Relaxed structures: MoWS3Se

In MoWS3Se, one Se atom in 6 (next to 3 Mo) was replaced by As or Bi. All runs used one cell of 36 atoms, in which the atoms and the lattice relaxed.

As substituting for Se (next to 3 Mo) in MoWS3Se (P3m1), 1 in 6, spin-polarized, relaxed in PBE+D3(BJ) (GPAW):
{"group": "P31m", "cell": {"a": 5.513, "c": 24.322}, "sites": [["As", "1a", 0, 0, 0.5568], ["Mo", "1a", 0, 0, 0.8724], ["Mo", "2b", "1/3", "2/3", 0.8724], ["Mo", "3c", 0, 0.3328, 0.6292], ["S", "1a", 0, 0, 0.1924], ["S", "1a", 0, 0, 0.6919], ["S", "2b", "1/3", "2/3", 0.1924], ["S", "2b", "1/3", "2/3", 0.6925], ["S", "3c", 0, 0.3323, 0.4394], ["S", "3c", 0, 0.3332, 0.8084], ["S", "3c", 0, 0.3334, 0.9363], ["S", "3c", 0, 0.3336, 0.3107], ["Se", "1a", 0, 0, 0.0574], ["Se", "2b", "1/3", "2/3", 0.0574], ["Se", "2b", "1/3", "2/3", 0.5585], ["W", "1a", 0, 0, 0.3749], ["W", "2b", "1/3", "2/3", 0.3751], ["W", "3c", 0, 0.3333, 0.1286]]}

Bi substituting for Se (next to 3 Mo) in MoWS3Se (P3m1), 1 in 6, spin-polarized, relaxed in PBE+D3(BJ) (GPAW):
{"group": "P31m", "cell": {"a": 5.507, "c": 24.804}, "sites": [["Bi", "1a", 0, 0, 0.5469], ["Mo", "1a", 0, 0, 0.8751], ["Mo", "2b", "1/3", "2/3", 0.8751], ["Mo", "3c", 0, 0.3346, 0.6368], ["S", "1a", 0, 0, 0.1892], ["S", "1a", 0, 0, 0.6971], ["S", "2b", "1/3", "2/3", 0.1892], ["S", "2b", "1/3", "2/3", 0.6985], ["S", "3c", 0, 0.3329, 0.3061], ["S", "3c", 0, 0.3332, 0.8124], ["S", "3c", 0, 0.3334, 0.9378], ["S", "3c", 0, 0.3349, 0.4325], ["Se", "1a", 0, 0, 0.0567], ["Se", "2b", "1/3", "2/3", 0.0567], ["Se", "2b", "1/3", "2/3", 0.566], ["W", "1a", 0, 0, 0.3695], ["W", "2b", "1/3", "2/3", 0.3691], ["W", "3c", 0, 0.3333, 0.1266]]}
